Relaxed structures: GdFeSi

In GdFeSi, one Si atom in 8 was replaced by Ga, Ge or In. All runs used one cell of 24 atoms, in which the atoms and the lattice relaxed.

Ga substituting for Si in GdFeSi (P4/nmm), 1 in 8, spin-polarized, relaxed in PBEsol:
{"group": "I4mm", "cell": {"a": 8.028, "c": 13.069}, "sites": [["Fe", "8d", 0, 0.2498, 0.0004], ["Fe", "8d", 0, 0.2535, 0.5014], ["Ga", "2a", 0, 0, 0.4031], ["Gd", "2a", 0, 0, 0.1563], ["Gd", "2a", 0, 0, 0.6561], ["Gd", "4b", 0, 0.5, 0.1582], ["Gd", "8c", 0.2472, 0.2472, 0.8429], ["Si", "2a", 0, 0, 0.9134], ["Si", "4b", 0, 0.5, 0.4131], ["Si", "8c", 0.25, 0.25, 0.0874]]}

Ga substituting for Si in GdFeSi (P4/nmm), 1 in 8, spin-polarized, relaxed in r2SCAN (doubtful):
{"group": "I4mm", "cell": {"a": 7.884, "c": 14.455}, "sites": [["Fe", "8d", 0, 0.2486, 0.9999], ["Fe", "8d", 0, 0.2625, 0.5009], ["Ga", "2a", 0, 0, 0.4031], ["Gd", "2a", 0, 0, 0.1707], ["Gd", "2a", 0, 0, 0.6667], ["Gd", "4b", 0, 0.5, 0.1708], ["Gd", "8c", 0.2474, 0.2474, 0.8291], ["Si", "2a", 0, 0, 0.8975], ["Si", "4b", 0, 0.5, 0.3953], ["Si", "8c", 0.2495, 0.2495, 0.1026]]}

Ge substituting for Si in GdFeSi (P4/nmm), 1 in 8, spin-polarized, relaxed in PBEsol:
{"group": "I4mm", "cell": {"a": 7.998, "c": 13.108}, "sites": [["Fe", "8d", 0, 0.2502, 0.0006], ["Fe", "8d", 0, 0.2512, 0.5007], ["Gd", "2a", 0, 0, 0.1571], ["Gd", "2a", 0, 0, 0.6575], ["Gd", "4b", 0, 0.5, 0.1582], ["Gd", "8c", 0.2475, 0.2475, 0.8424], ["Ge", "2a", 0, 0, 0.4031], ["Si", "2a", 0, 0, 0.9138], ["Si", "4b", 0, 0.5, 0.413], ["Si", "8c", 0.2498, 0.2498, 0.5878]]}

Ge substituting for Si in GdFeSi (P4/nmm), 1 in 8, spin-polarized, relaxed in r2SCAN (doubtful):
{"group": "I4mm", "cell": {"a": 7.881, "c": 14.403}, "sites": [["Fe", "8d", 0, 0.2508, 0.0002], ["Fe", "8d", 0, 0.2529, 0.501], ["Gd", "2a", 0, 0, 0.1684], ["Gd", "2a", 0, 0, 0.6698], ["Gd", "4b", 0, 0.5, 0.1702], ["Gd", "8c", 0.2481, 0.2481, 0.83], ["Ge", "2a", 0, 0, 0.3925], ["Si", "2a", 0, 0, 0.899], ["Si", "4b", 0, 0.5, 0.3968], ["Si", "8c", 0.2499, 0.2499, 0.103]]}

In substituting for Si in GdFeSi (P4/nmm), 1 in 8, spin-polarized, relaxed in PBEsol:
{"group": "I4mm", "cell": {"a": 8.079, "c": 13.163}, "sites": [["Fe", "8d", 0, 0.2513, 0.0011], ["Fe", "8d", 0, 0.2589, 0.5039], ["Gd", "2a", 0, 0, 0.1514], ["Gd", "2a", 0, 0, 0.6533], ["Gd", "4b", 0, 0.5, 0.1589], ["Gd", "8c", 0.2398, 0.2398, 0.8432], ["In", "2a", 0, 0, 0.3918], ["Si", "2a", 0, 0, 0.9177], ["Si", "4b", 0, 0.5, 0.4131], ["Si", "8c", 0.2498, 0.2498, 0.5872]]}

In substituting for Si in GdFeSi (P4/nmm), 1 in 8, spin-polarized, relaxed in r2SCAN (doubtful):
{"group": "I4mm", "cell": {"a": 7.954, "c": 14.518}, "sites": [["Fe", "8d", 0, 0.2352, 0.5014], ["Fe", "8d", 0, 0.2657, 0.0035], ["Gd", "2a", 0, 0, 0.1489], ["Gd", "2a", 0, 0, 0.6715], ["Gd", "4b", 0, 0.5, 0.1707], ["Gd", "8c", 0.2318, 0.2318, 0.8321], ["In", "2a", 0, 0, 0.3676], ["Si", "2a", 0, 0, 0.926], ["Si", "4b", 0, 0.5, 0.4029], ["Si", "8c", 0.2476, 0.2476, 0.5977]]}
